Relaxed structures: InGa4AlSb6

Films of InGa4AlSb6 with (010) faces were cut to different thicknesses. Each has the bulk's composition, and bare surfaces. Indices refer to the conventional cell of the ordered crystal (Cm). On the hexagonal axes of the simpler crystal in which Al and Ga aren't told apart, (010) is of the type {10-10}. The in-plane lattice was held at the bulk's, and all atoms relaxed.

InGa4AlSb6 (Cm), relaxed in HSE06:
{"group": "Cm", "cell": {"a": 7.581, "b": 13.134, "c": 7.212, "beta": 90.01}, "sites": [["Al", "2a", 0.1628, 0.5, 0.5], ["Ga", "4b", 0.1693, 0.1689, 0.5001], ["Ga", "4b", 0.4995, 0.1669, 0.0005], ["In", "2a", 0.4998, 0.5, 0.0016], ["Sb", "2a", 0.0015, 0, 0.3929], ["Sb", "2a", 0.1503, 0.5, 0.8711], ["Sb", "4b", 0.1741, 0.1744, 0.8702], ["Sb", "4b", 0.4999, 0.1672, 0.3712]]}

InGa4AlSb6 (Cm), relaxed in r2SCAN+D4:
{"group": "Cm", "cell": {"a": 7.544, "b": 13.071, "c": 7.187, "beta": 90.01}, "sites": [["Al", "2a", 0.1626, 0.5, 0.5002], ["Ga", "4b", 0.1695, 0.1691, 0.5001], ["Ga", "4b", 0.4993, 0.1671, 0.0007], ["In", "2a", 0.4999, 0.5, 0.0019], ["Sb", "2a", 0.0021, 0, 0.3936], ["Sb", "2a", 0.1494, 0.5, 0.8714], ["Sb", "4b", 0.1744, 0.1748, 0.8697], ["Sb", "4b", 0.4997, 0.1675, 0.3707]]}

The (010) surface of InGa4AlSb6 (Cm), 6.5 Å film, relaxed in HSE06:
12
Lattice="7.2119 0.0018 0 -0.0002 7.5816 0 0 0 17.5658" pbc="T T F"
Sb 0.966 2.627 6.239
Sb 4.572 7.437 6.395
Ga 7.058 0.407 7.038
Ga 3.412 2.119 7.035
In 0.138 3.644 8.783
Sb 4.494 3.828 8.783
Sb 1.054 6.378 8.783
Al 3.769 6.471 8.783
Ga 7.058 0.407 10.528
Ga 3.412 2.119 10.53
Sb 4.572 7.437 11.171
Sb 0.966 2.627 11.327

The (010) surface of InGa4AlSb6 (Cm), 6.5 Å film, relaxed in PBEsol:
12
Lattice="7.1809 -0.0002 0 -0.0023 7.5465 0 0 0 17.5658" pbc="T T F"
Sb 0.962 2.605 6.243
Sb 4.553 7.413 6.388
Ga 7.024 0.403 7.073
Ga 3.392 2.106 7.068
In 0.133 3.591 8.783
Sb 4.476 3.831 8.783
Sb 1.053 6.324 8.783
Al 3.758 6.479 8.783
Ga 7.024 0.403 10.493
Ga 3.392 2.106 10.498
Sb 4.553 7.413 11.178
Sb 0.962 2.605 11.323

The (010) surface of InGa4AlSb6 (Cm), 6.5 Å film, relaxed in r2SCAN:
12
Lattice="7.2165 -0.0008 0 -0.003 7.5764 0 0 0 17.5658" pbc="T T F"
Sb 0.971 2.614 6.238
Sb 4.577 7.441 6.394
Ga 7.061 0.403 7.044
Ga 3.412 2.117 7.041
In 0.132 3.633 8.783
Sb 4.494 3.826 8.783
Sb 1.049 6.372 8.783
Al 3.763 6.471 8.783
Ga 7.061 0.403 10.521
Ga 3.412 2.117 10.525
Sb 4.577 7.441 11.172
Sb 0.971 2.614 11.328

The (010) surface of InGa4AlSb6 (Cm), 6.5 Å film, relaxed in r2SCAN+D4:
12
Lattice="7.1864 0.0048 0 0.0029 7.5443 0 0 0 17.5658" pbc="T T F"
Sb 0.964 2.614 6.235
Sb 4.561 7.402 6.391
Ga 7.033 0.407 7.041
Ga 3.4 2.111 7.037
In 0.138 3.617 8.783
Sb 4.478 3.81 8.783
Sb 1.052 6.348 8.783
Al 3.758 6.448 8.783
Ga 7.033 0.407 10.525
Ga 3.4 2.111 10.529
Sb 4.561 7.402 11.175
Sb 0.964 2.614 11.331

The (010) surface of InGa4AlSb6 (Cm), 13.1 Å film, relaxed in HSE06:
24
Lattice="7.2119 0.0018 0 -0.0002 7.5816 0 0 0 24.1021" pbc="T T F"
Sb 0.931 2.593 6.175
Sb 4.533 7.48 6.408
Ga 7.002 0.439 7.093
Ga 3.333 2.118 7.101
In 0.053 3.722 8.626
Al 3.681 6.401 8.705
Sb 4.435 3.813 8.806
Sb 0.991 6.397 8.783
Sb 4.59 7.58 10.943
Sb 0.987 2.466 10.996
Ga 3.664 2.508 11.019
Ga 0.057 7.562 10.999
Ga 0.057 3.771 13.103
Sb 0.987 6.257 13.106
Ga 3.664 6.299 13.083
Sb 4.59 3.789 13.159
Sb 4.435 0.022 15.296
Sb 0.991 2.606 15.319
Al 3.681 2.61 15.397
In 0.053 7.513 15.476
Ga 7.002 4.23 17.009
Ga 3.333 5.909 17.001
Sb 4.533 3.69 17.694
Sb 0.931 6.384 17.927

The (010) surface of InGa4AlSb6 (Cm), 13.1 Å film, relaxed in PBEsol:
24
Lattice="7.1809 -0.0002 0 -0.0023 7.5465 0 0 0 24.1021" pbc="T T F"
Sb 0.928 2.576 6.192
Sb 4.514 7.455 6.419
Ga 6.967 0.444 7.139
Ga 3.309 2.101 7.145
In 0.049 3.686 8.639
Al 3.664 6.387 8.716
Sb 4.412 3.801 8.824
Sb 0.981 6.357 8.802
Sb 4.577 0.007 10.95
Sb 0.989 2.445 11
Ga 3.652 2.501 11.026
Ga 0.058 7.519 11.008
Ga 0.059 3.745 13.094
Sb 0.988 6.218 13.102
Ga 3.651 6.274 13.076
Sb 4.576 3.78 13.152
Sb 4.413 0.028 15.278
Sb 0.982 2.584 15.3
Al 3.665 2.614 15.386
In 0.047 7.459 15.463
Ga 6.966 4.217 16.963
Ga 3.308 5.875 16.958
Sb 4.515 3.682 17.683
Sb 0.927 6.349 17.91

The (010) surface of InGa4AlSb6 (Cm), 13.1 Å film, relaxed in r2SCAN:
24
Lattice="7.2165 -0.0008 0 -0.003 7.5764 0 0 0 24.1021" pbc="T T F"
Sb 0.936 2.584 6.178
Sb 4.538 7.484 6.413
Ga 7.006 0.437 7.098
Ga 3.334 2.117 7.104
In 0.048 3.713 8.631
Al 3.677 6.399 8.709
Sb 4.433 3.809 8.805
Sb 0.985 6.393 8.781
Sb 4.597 0.001 10.947
Sb 0.991 2.458 11.004
Ga 3.666 2.506 11.019
Ga 0.054 7.553 10.999
Ga 0.055 3.765 13.103
Sb 0.99 6.246 13.098
Ga 3.664 6.294 13.083
Sb 4.595 3.789 13.155
Sb 4.434 0.021 15.297
Sb 0.987 2.605 15.321
Al 3.678 2.611 15.393
In 0.047 7.501 15.471
Ga 7.005 4.225 17.004
Ga 3.333 5.906 16.998
Sb 4.539 3.696 17.689
Sb 0.934 6.372 17.924

The (010) surface of InGa4AlSb6 (Cm), 13.1 Å film, relaxed in r2SCAN+D4:
24
Lattice="7.1864 0.0048 0 0.0029 7.5443 0 0 0 24.1021" pbc="T T F"
Sb 0.93 2.583 6.185
Sb 4.523 7.447 6.419
Ga 6.977 0.443 7.11
Ga 3.321 2.11 7.116
In 0.052 3.697 8.641
Al 3.669 6.375 8.717
Sb 4.417 3.793 8.82
Sb 0.987 6.369 8.795
Sb 4.579 0.003 10.95
Sb 0.99 2.448 11.007
Ga 3.653 2.497 11.026
Ga 0.06 7.522 11.005
Ga 0.058 3.75 13.097
Sb 0.992 6.221 13.095
Ga 3.655 6.269 13.076
Sb 4.58 3.775 13.152
Sb 4.415 0.021 15.282
Sb 0.986 2.597 15.307
Al 3.667 2.603 15.385
In 0.054 7.469 15.461
Ga 6.979 4.215 16.992
Ga 3.322 5.882 16.986
Sb 4.521 3.675 17.683
Sb 0.931 6.355 17.917

The (010) surface of InGa4AlSb6 (Cm), 19.6 Å film, relaxed in HSE06:
36
Lattice="7.2119 0.0018 0 -0.0002 7.5816 0 0 0 30.6383" pbc="T T F"
Sb 0.914 2.609 6.164
Sb 4.512 7.483 6.403
Ga 6.985 0.448 7.062
Ga 3.313 2.123 7.09
In 0.037 3.725 8.622
Sb 0.975 6.401 8.742
Al 3.666 6.406 8.705
Sb 4.418 3.815 8.797
Ga 0.039 7.57 10.947
Sb 0.968 2.471 10.996
Ga 3.645 2.504 11.004
Sb 4.572 7.578 10.95
Sb 0.974 6.248 13.032
Ga 0.034 3.778 13.107
Sb 4.572 3.792 13.141
Ga 3.643 6.295 13.1
Al 3.637 2.544 15.319
Sb 0.962 2.642 15.319
In 0.021 7.575 15.319
Sb 4.412 7.563 15.319
Ga 0.034 3.778 17.531
Sb 4.572 3.792 17.497
Ga 3.643 6.295 17.539
Sb 0.974 6.248 17.606
Sb 0.968 2.471 19.642
Ga 3.645 2.504 19.635
Ga 0.039 7.57 19.691
Sb 4.572 7.578 19.688
Sb 4.418 3.815 21.841
Sb 0.975 6.401 21.897
Al 3.666 6.406 21.933
In 0.037 3.725 22.016
Ga 3.313 2.123 23.548
Ga 6.985 0.448 23.576
Sb 4.512 7.483 24.235
Sb 0.914 2.609 24.474

The (010) surface of InGa4AlSb6 (Cm), 19.6 Å film, relaxed in PBEsol:
36
Lattice="7.1809 -0.0002 0 -0.0023 7.5465 0 0 0 30.6383" pbc="T T F"
Sb 0.91 2.596 6.198
Sb 4.492 7.455 6.432
Ga 6.949 0.457 7.122
Ga 3.286 2.103 7.151
In 0.032 3.691 8.654
Al 3.65 6.39 8.735
Sb 4.395 3.802 8.83
Sb 0.966 6.363 8.771
Sb 4.558 0.001 10.976
Sb 0.969 2.453 11.018
Ga 3.632 2.494 11.024
Ga 0.039 7.531 10.965
Sb 0.973 6.215 13.04
Ga 0.032 3.758 13.113
Sb 4.555 3.778 13.148
Ga 3.627 6.265 13.108
Al 3.621 2.531 15.319
Sb 0.952 2.633 15.319
In 0.02 7.538 15.319
Sb 4.389 7.521 15.319
Ga 0.032 3.758 17.525
Sb 4.555 3.778 17.49
Ga 3.627 6.265 17.53
Sb 0.973 6.215 17.598
Sb 0.969 2.453 19.62
Ga 3.632 2.494 19.614
Sb 4.558 0.001 19.662
Ga 0.039 7.531 19.673
Sb 4.395 3.802 21.808
Sb 0.966 6.363 21.868
Al 3.65 6.39 21.903
In 0.032 3.691 21.984
Ga 6.949 0.457 23.517
Ga 3.286 2.103 23.487
Sb 4.492 7.455 24.206
Sb 0.91 2.596 24.441

The (010) surface of InGa4AlSb6 (Cm), 19.6 Å film, relaxed in r2SCAN:
36
Lattice="7.2165 -0.0008 0 -0.003 7.5764 0 0 0 30.6383" pbc="T T F"
Sb 0.919 2.6 6.169
Sb 4.517 7.487 6.41
Ga 6.989 0.447 7.071
Ga 3.314 2.122 7.096
In 0.032 3.716 8.629
Sb 0.97 6.398 8.743
Al 3.662 6.404 8.711
Sb 4.416 3.811 8.8
Ga 0.035 7.563 10.95
Sb 0.971 2.465 11.006
Ga 3.646 2.501 11.007
Sb 4.575 7.574 10.957
Sb 0.976 6.24 13.029
Ga 0.031 3.775 13.107
Sb 4.576 3.79 13.139
Ga 3.643 6.289 13.1
Al 3.636 2.542 15.319
Sb 0.959 2.644 15.319
In 0.017 7.567 15.319
Sb 4.408 7.554 15.319
Ga 0.031 3.775 17.531
Sb 4.576 3.79 17.499
Ga 3.643 6.289 17.538
Sb 0.976 6.24 17.61
Sb 0.971 2.465 19.633
Ga 3.646 2.501 19.631
Ga 0.035 7.563 19.688
Sb 4.575 7.574 19.682
Sb 4.416 3.811 21.839
Sb 0.97 6.398 21.895
Al 3.662 6.404 21.927
In 0.032 3.716 22.009
Ga 3.314 2.122 23.542
Ga 6.989 0.447 23.567
Sb 4.517 7.487 24.228
Sb 0.919 2.6 24.469

The (010) surface of InGa4AlSb6 (Cm), 19.6 Å film, relaxed in r2SCAN+D4:
36
Lattice="7.1864 0.0048 0 0.0029 7.5443 0 0 0 30.6383" pbc="T T F"
Sb 0.912 2.6 6.19
Sb 4.501 7.449 6.431
Ga 6.96 0.454 7.094
Ga 3.3 2.114 7.121
In 0.036 3.701 8.654
Al 3.654 6.38 8.734
Sb 4.399 3.795 8.826
Sb 0.971 6.374 8.768
Sb 0.97 2.455 11.023
Ga 3.634 2.493 11.027
Ga 0.041 7.532 10.968
Sb 4.563 7.544 10.974
Sb 0.978 6.213 13.038
Ga 0.034 3.759 13.116
Sb 4.562 3.777 13.149
Ga 3.633 6.265 13.108
Al 3.624 2.534 15.319
Sb 0.958 2.634 15.319
In 0.023 7.536 15.319
Sb 4.396 7.524 15.319
Ga 0.034 3.759 17.522
Sb 4.562 3.777 17.489
Ga 3.633 6.265 17.53
Sb 0.978 6.213 17.6
Sb 0.97 2.455 19.616
Ga 3.634 2.493 19.612
Ga 0.041 7.532 19.67
Sb 4.563 7.544 19.664
Sb 4.399 3.795 21.812
Sb 0.971 6.374 21.87
Al 3.654 6.38 21.904
In 0.036 3.701 21.985
Ga 6.96 0.454 23.544
Ga 3.3 2.114 23.517
Sb 4.501 7.449 24.207
Sb 0.912 2.6 24.448
